Crystal record: Ca4Co4B3C (I4mm)

Ca4Co4B3C was modelled from CaFeC (P4/nmm) by replacing Fe by Co, then replacing 75% of the C by B in an ordered pattern.

We optimised the atoms and lattice with plane-wave r2SCAN in VASP, keeping the symmetry. For comparison we relaxed it with PBEsol (VASP) and the machine-learned potential SevenNet-0.

Computing times, on virtual CPUs of a shared Intel Xeon server
Method | k-points | One run
r2SCAN (VASP) | 7×7×7 | not given
r2SCAN (GPAW) | 7×7×7 | 21 min on 8 CPUs
PBEsol (VASP) | 7×7×7 | not given
OFR2 (VASP) | 7×7×7 | not given
SevenNet-0 | n/a | under 1 s on 1 CPU
One run is the wall time to compute the 12-atom cell from scratch, at fixed geometry with those k-points, plus any analysis of its bands, orbitals and charges, which differs between methods.

The properties listed below are for a state with no moment on Co. The formation energy's elemental references include diamond-cubic C. The density of states is a broadened average over interpolated bands, and can be 20% or more from the value at the Fermi level itself.

Property | r2SCAN | PBEsol | SevenNet-0
Formation energy (eV/atom) | −0.269 | −0.319 | −0.289
Volume per atom (Å³) | 16.68 | 16.22 | 17.38
Bulk modulus (GPa) | n/a | n/a | 53
Density of states within 0.4 eV of E_F (states/eV per atom) | 0.45 | 0.48 | n/a

It has no band gap in r2SCAN.

At 0 K, SevenNet-0 finds a vibration that is very soft or unstable. Its r2SCAN energy of mixing from CaCoC and CaCoB in the P4/nmm structure is +4 meV/atom.

Tetragonal, I4mm (No. 107), with a = 4.959 Å, c = 16.276 Å
B 4b (0, 1/2, 0.1954), 2a (0, 0, 0.3038)
C 2a (0, 0, 0.8026)
Ca 4b (0, 1/2, 0.3957), 2a (0, 0, 0.6006), 2a (0, 0, 0.1056)
Co 8c (0.254, 0.254, 0.2513)